Relaxed structures: LuNiSb

Hydrostatic pressure was applied to LuNiSb. The atoms and the lattice relaxed at each pressure.

LuNiSb (F-43m), at 2 GPa, relaxed in PBEsol (VASP):
{"group": "F-43m", "cell": {"a": 6.147}, "sites": [["Lu", "4b", 0, 0, 0.5], ["Ni", "4c", 0.25, 0.25, 0.25], ["Sb", "4a", 0, 0, 0]]}

LuNiSb (F-43m), at 2 GPa, relaxed in LDA (GPAW):
{"group": "F-43m", "cell": {"a": 6.071}, "sites": [["Lu", "4b", 0, 0, 0.5], ["Ni", "4c", 0.25, 0.25, 0.25], ["Sb", "4a", 0, 0, 0]]}

LuNiSb (F-43m), at 2 GPa, relaxed in r2SCAN (GPAW):
{"group": "F-43m", "cell": {"a": 6.184}, "sites": [["Lu", "4b", 0, 0, 0.5], ["Ni", "4c", 0.25, 0.25, 0.25], ["Sb", "4a", 0, 0, 0]]}

LuNiSb (F-43m), at 4 GPa, relaxed in PBEsol (VASP):
{"group": "F-43m", "cell": {"a": 6.113}, "sites": [["Lu", "4b", 0, 0, 0.5], ["Ni", "4c", 0.25, 0.25, 0.25], ["Sb", "4a", 0, 0, 0]]}

LuNiSb (F-43m), at 4 GPa, relaxed in LDA (GPAW):
{"group": "F-43m", "cell": {"a": 6.04}, "sites": [["Lu", "4b", 0, 0, 0.5], ["Ni", "4c", 0.25, 0.25, 0.25], ["Sb", "4a", 0, 0, 0]]}

LuNiSb (F-43m), at 8 GPa, relaxed in PBEsol (VASP):
{"group": "F-43m", "cell": {"a": 6.052}, "sites": [["Lu", "4b", 0, 0, 0.5], ["Ni", "4c", 0.25, 0.25, 0.25], ["Sb", "4a", 0, 0, 0]]}

LuNiSb (F-43m), at 8 GPa, relaxed in LDA (GPAW):
{"group": "F-43m", "cell": {"a": 5.985}, "sites": [["Lu", "4b", 0, 0, 0.5], ["Ni", "4c", 0.25, 0.25, 0.25], ["Sb", "4a", 0, 0, 0]]}
